Relaxed structures: Sr2CuO2I2

Sheets with different numbers of (001) layers were taken from layered Sr2CuO2I2, stacked as in the bulk. Indices refer to the conventional cell of the ordered crystal (I4/mmm). Each sheet stands free in vacuum, and its atoms and in-plane lattice relaxed.

Sr2CuO2I2 (I4/mmm), relaxed in PBE+D3(BJ) (Quantum ESPRESSO):
{"group": "I4/mmm", "cell": {"a": 4.029, "c": 19.48}, "sites": [["Cu", "2a", 0, 0, 0], ["I", "4e", 0, 0, 0.1732], ["O", "4c", 0, 0.5, 0], ["Sr", "4e", 0, 0, 0.4149]]}

A sheet of Sr2CuO2I2 (I4/mmm), 1 layer, relaxed in PBE+D3(BJ) (Quantum ESPRESSO):
7
Lattice="4.0249 0 0 0 4.0249 0 0 0 19.7652" pbc="T T F"
I 0 0 6.472
Sr 2.012 2.012 8.222
Cu 0 0 9.883
O 2.012 0 9.883
O 0 2.012 9.883
Sr 2.012 2.012 11.543
I 0 0 13.293

A sheet of Sr2CuO2I2 (I4/mmm), 2 layers, relaxed in PBE+D3(BJ) (Quantum ESPRESSO):
14
Lattice="4.0266 0 0 0 4.0266 0 0 0 29.5421" pbc="T T F"
I 0 0 6.473
Sr 2.013 2.013 8.22
Cu 0 0 9.88
O 2.013 0 9.88
O 0 2.013 9.88
Sr 2.013 2.013 11.536
I 0 0 13.256
I 2.013 2.013 16.287
Sr 0 0 18.006
O 2.013 0 19.662
O 0 2.013 19.662
Cu 2.013 2.013 19.662
Sr 0 0 21.322
I 2.013 2.013 23.069
